Relaxed structures: Ti3HfCN3

The amount of Zr in Ti3HfCN3 was varied, by putting it in place of one Ti atom (next to 1 C and 5 N) in cells of 32 and 16 atoms. In each cell the atoms and the lattice relaxed.

Ti3HfCN3 (Amm2), relaxed in r2SCAN:
{"group": "Amm2", "cell": {"a": 3.076, "b": 8.674, "c": 6.146}, "sites": [["C", "2b", 0.5, 0, 0.2582], ["Hf", "2a", 0, 0, 0.9983], ["N", "2b", 0.5, 0, 0.7419], ["N", "4d", 0, 0.2462, 0.5007], ["Ti", "2a", 0, 0, 0.4974], ["Ti", "4e", 0.5, 0.2443, 0.2515]]}

Ti3HfCN3 (Amm2), relaxed in PBEsol:
{"group": "Amm2", "cell": {"a": 3.056, "b": 8.615, "c": 6.102}, "sites": [["C", "2b", 0.5, 0, 0.259], ["Hf", "2a", 0, 0, 0.9983], ["N", "2b", 0.5, 0, 0.7408], ["N", "4d", 0, 0.2457, 0.5006], ["Ti", "2a", 0, 0, 0.4983], ["Ti", "4e", 0.5, 0.2454, 0.2512]]}

Ti3HfCN3 (Amm2), relaxed in HSE06:
{"group": "Amm2", "cell": {"a": 3.06, "b": 8.636, "c": 6.122}, "sites": [["C", "2b", 0.5, 0, 0.2594], ["Hf", "2a", 0, 0, 0.9982], ["N", "2b", 0.5, 0, 0.7403], ["N", "4d", 0, 0.2454, 0.5008], ["Ti", "2a", 0, 0, 0.4973], ["Ti", "4e", 0.5, 0.2436, 0.2516]]}

Zr substituting for Ti (next to 1 C and 5 N) in Ti3HfCN3 (Amm2), 8.33% Zr, relaxed in r2SCAN:
32
Lattice="6.1855 0 0 3.0928 -0.0052 -6.1796 0 8.7231 0.0073" pbc="T T T"
N 4.639 4.416 -4.672
N 7.732 4.365 -4.674
Ti 7.732 2.113 -4.619
Zr 4.639 2.167 -4.629
Ti 4.639 6.561 -4.626
Ti 7.732 6.588 -4.621
C 4.639 8.66 -4.583
C 7.732 8.711 -4.582
N 3.053 2.151 -3.05
N 6.225 2.151 -3.05
Hf 3.082 4.388 -3.079
Hf 6.196 4.388 -3.079
N 3.091 6.575 -3.08
N 6.188 6.575 -3.08
Ti 3.083 8.685 -3.098
Ti 6.195 8.685 -3.098
Ti 1.546 2.227 -1.571
N 1.546 8.709 -1.588
N 4.639 8.714 -1.588
Ti 4.639 2.242 -1.5
C 1.546 4.364 -1.484
C 4.639 4.37 -1.491
Ti 1.546 6.495 -1.532
Ti 4.639 6.494 -1.527
N 3.134 2.209 -0.028
N 6.144 2.209 -0.028
Ti 3.108 4.391 -0.021
Ti 6.17 4.391 -0.021
N 3.095 6.507 0.006
N 6.183 6.507 0.006
Hf 3.099 8.696 -0.011
Hf 6.18 8.696 -0.011

Zr substituting for Ti (next to 1 C and 5 N) in Ti3HfCN3 (Amm2), 8.33% Zr, relaxed in PBEsol:
32
Lattice="6.1431 0 0 3.0715 -0.0044 -6.1362 0 8.6649 0.0062" pbc="T T T"
Ti 7.679 2.111 -4.59
Zr 4.607 2.157 -4.598
N 7.679 4.336 -4.649
N 4.607 4.391 -4.648
Ti 4.607 6.513 -4.595
Ti 7.679 6.536 -4.591
C 4.607 8.601 -4.546
C 7.679 8.654 -4.545
Hf 3.062 4.356 -3.06
Hf 6.153 4.356 -3.06
N 3.069 6.535 -3.059
N 6.145 6.535 -3.059
Ti 3.063 8.632 -3.072
Ti 6.151 8.632 -3.072
N 3.03 2.131 -3.027
N 6.185 2.131 -3.027
Ti 1.536 2.205 -1.553
N 1.536 8.652 -1.585
N 4.607 8.657 -1.585
Ti 4.607 2.216 -1.499
C 1.536 4.335 -1.469
C 4.607 4.341 -1.476
Ti 1.536 6.458 -1.524
Ti 4.607 6.459 -1.519
N 3.115 2.199 -0.03
N 6.1 2.199 -0.03
Ti 3.085 4.359 -0.014
Ti 6.129 4.359 -0.014
N 3.075 6.46 0.005
N 6.14 6.46 0.005
Hf 3.077 8.641 -0.012
Hf 6.138 8.641 -0.012

Zr substituting for Ti (next to 1 C and 5 N) in Ti3HfCN3 (Amm2), 8.33% Zr, relaxed in HSE06:
32
Lattice="6.1567 0 0 3.0784 -0.0042 -6.1558 0 8.6777 0.006" pbc="T T T"
N 6.159 6.462 -6.15
N 9.233 6.462 -6.15
N 7.696 4.341 -4.667
N 4.618 4.398 -4.664
Ti 7.696 2.096 -4.598
Zr 4.618 2.158 -4.612
Ti 4.618 6.528 -4.61
Ti 7.696 6.561 -4.602
C 4.618 8.612 -4.558
C 7.696 8.667 -4.557
Hf 3.067 4.365 -3.069
Hf 6.168 4.365 -3.069
N 3.077 6.549 -3.068
N 6.159 6.549 -3.068
Ti 3.068 8.641 -3.09
Ti 6.167 8.641 -3.09
N 3.037 2.132 -3.035
N 6.198 2.132 -3.035
Ti 1.539 2.22 -1.564
N 1.539 8.663 -1.593
N 4.618 8.67 -1.593
Ti 4.618 2.236 -1.494
C 1.539 4.341 -1.472
C 4.618 4.347 -1.479
Ti 1.539 6.457 -1.526
Ti 4.618 6.454 -1.52
N 3.121 2.205 -0.029
N 6.114 2.205 -0.029
Ti 3.094 4.367 -0.023
Ti 6.141 4.367 -0.023
Hf 3.085 8.652 -0.012
Hf 6.151 8.652 -0.012

Zr substituting for Ti (next to 1 C and 5 N) in Ti3HfCN3 (Amm2), 16.7% Zr, relaxed in r2SCAN:
16
Lattice="3.1061 -4.3845 3.0963 -3.1061 4.3942 3.11 -3.1061 -4.3942 -3.11" pbc="T T T"
Ti -1.553 -6.558 -1.555
Zr -1.553 -2.207 -1.551
C -1.553 -4.441 -1.51
N -0.034 -6.556 -0.039
Ti -3.102 -4.394 -0.029
N -3.139 -2.224 0.032
N 0.033 -2.224 0.032
N -1.553 -4.389 1.5
Ti -1.553 -2.134 1.554
C -1.553 0.001 1.601
Ti -1.553 2.135 1.568
Hf -3.101 -4.384 3.093
Hf -0.005 -4.384 3.093
N 0.034 -2.162 3.071
Ti -3.11 0 3.081
N -1.553 0.057 4.611

Zr substituting for Ti (next to 1 C and 5 N) in Ti3HfCN3 (Amm2), 16.7% Zr, relaxed in PBEsol:
16
Lattice="3.085 -4.3548 3.0758 -3.085 4.3629 3.0872 -3.085 -4.3629 -3.0872" pbc="T T T"
Ti -1.543 -6.518 -1.543
C -1.543 -4.412 -1.493
Zr -1.543 -2.188 -1.541
N -0.035 -6.506 -0.039
Ti -3.081 -4.363 -0.022
N -3.119 -2.213 0.034
N 0.034 -2.213 0.034
N -1.543 -4.359 1.484
Ti -1.543 -2.13 1.542
C -1.543 0 1.595
Ti -1.543 2.131 1.554
N 0.035 -2.143 3.048
Hf -3.081 -4.354 3.071
Hf -0.004 -4.354 3.071
Ti -3.089 0 3.066
N -1.543 0.059 4.571

Zr substituting for Ti (next to 1 C and 5 N) in Ti3HfCN3 (Amm2), 16.7% Zr, relaxed in HSE06:
16
Lattice="3.0917 -4.3638 3.0845 -3.0917 4.3716 3.0955 -3.0917 -4.3716 -3.0955" pbc="T T T"
Ti -1.546 -6.524 -1.545
C -1.546 -4.422 -1.494
Zr -1.546 -2.196 -1.543
N -0.036 -6.516 -0.038
Ti -3.088 -4.372 -0.029
N -3.127 -2.22 0.035
N 0.036 -2.22 0.035
N -1.546 -4.368 1.486
Ti -1.546 -2.118 1.548
C -1.546 0 1.602
Ti -1.546 2.118 1.562
Hf -3.087 -4.363 3.081
Hf -0.005 -4.363 3.081
N 0.036 -2.145 3.057
Ti -3.095 -0.001 3.066
N -1.546 0.058 4.581
